Crystal record: Ge2SbScO5 (P3m1)

Ge2SbScO5 was built from Ge2SbAuO5 (P3m1; itself made from Ge2Sb2Te5 by substitution) by replacing Au by Sc.

rev-vdW-DF2: plane-wave DFT (VASP), gave the structure

Computing times, on virtual CPUs of a shared server
Method | k-points | One run
rev-vdW-DF2 (VASP) | 12×12×2 | 2.2 min on 2 CPUs
LAK (VASP) | 12×12×2 | 11 min on 2 CPUs
One run is the wall time to compute the 9-atom cell from scratch, at fixed geometry with those k-points, plus any analysis of its bands, orbitals and charges, which differs between methods.

An atom moved by 1.9 Å as the cell relaxed, so its bonds may not be those that it was built with. A machine-learned potential finds that this structure, once disturbed, distorts and gains at least 149 meV per atom. The density of states is a broadened average over interpolated bands, and can be 20% or more from the value at the Fermi level itself.

The crystal is trigonal (P3m1). Its primitive cell in fractional coordinates:
a, b, c = 3.259, 3.259, 14.436 Å; α, β, γ = 90°, 90°, 120°
O 0 0 0.0027
O 0.6667 0.3333 0.7776
O 0.3333 0.6667 0.1746
O 0.3333 0.6667 0.4704
O 0.6667 0.3333 0.3275
Ge 0.3333 0.6667 0.9402
Ge 0.6667 0.3333 0.2006
Sb 0 0 0.6907
Sc 0 0 0.4157

Property | rev-vdW-DF2
Formation energy (eV/atom) | −1.698
Volume per atom (Å³) | 14.76
Density of states at E_F (states/eV per atom) | 0.23

It has no band gap in rev-vdW-DF2.